Computed properties of Ti2WNi (Fm-3m)

Ti2WNi was built from Ti2WCu (Fm-3m) by replacing Cu by Ni.

r2SCAN: meta-GGA DFT (our DFT code), gave the structure
HSE06: hybrid DFT (our DFT code), relaxed for itself

Computing times, on virtual CPUs of a shared AMD EPYC server
Method | k-points | One run
r2SCAN (our DFT code) | 11×11×11 | 21 s on 1 CPU
r2SCAN+rVV10 (VASP) | 11×11×11 | not given
MS-B86bl (VASP) | 11×11×11 | not given
HSE06 (our DFT code) | 9×9×9 | 29 s on 4 CPUs
One run is the wall time to compute the 4-atom cell from scratch, at fixed geometry with those k-points, plus any analysis of its bands, orbitals and charges, which differs between methods.

The properties listed below are for a state with no moment on Ni. The plasma energy is the unscreened one, from the bands' slopes on the Fermi surface, which was sampled on a fine grid of its own, and not on the k-mesh. It is not the plasmon's energy, which is shifted by transitions between bands. Among metals that have been measured, Drude fits to optical data mostly come within 10% of such values for simple and noble metals. They are up to about 40% lower for transition metals and their compounds, and lower still for strongly correlated ones. Spin-orbit coupling can matter with W: in tests on metals with 5d elements, it lowered the plasma energy by 5% typically and 17% at most. The resistivity is only the part that phonons cause in a perfect, ordered crystal, by the Boltzmann equation with harmonic phonons and no thermal expansion. In tests, half of 74 compounds measured 1.1 to 2 times r2SCAN's value, or 1.2 to 2.1 times PBEsol's, in part from their defects. A quarter measured more, carbides often several times as much, and a few about a third less than was computed. Spin-orbit coupling is left out, and can matter with W: in tests with Ta, W, Re, Ir and Pt, leaving it out put the resistivity 4 to 36% low. HSE06 tends to make a metal's bands too wide and its moments too large, so a GGA is often nearer to measurement.

Formation energy (eV/atom): r2SCAN gives −0.162, HSE06 gives −0.103
Volume per atom (Å³): r2SCAN gives 14.51, HSE06 gives 14.47
Resistivity from phonons at 300 K (mean over directions), in μΩ cm: r2SCAN gives 14.1
Drude plasma energy (mean over directions), in eV: r2SCAN gives 3.28

It has no band gap in r2SCAN, and the states at the Fermi level are mainly Ti d and Ni d. It has none in HSE06 either.

At 0 K, r2SCAN finds no imaginary vibration in a supercell of 256 atoms.

The crystal is cubic (Fm-3m). Its primitive cell in JSON:
{"lattice_angstrom": [[0.0, 3.073, 3.073], [3.073, 0.0, 3.073], [3.073, 3.073, 0.0]], "species": ["Ti", "Ti", "Ni", "W"], "fractional": [[0.25, 0.25, 0.25], [0.75, 0.75, 0.75], [0.5, 0.5, 0.5], [0.0, 0.0, 0.0]]}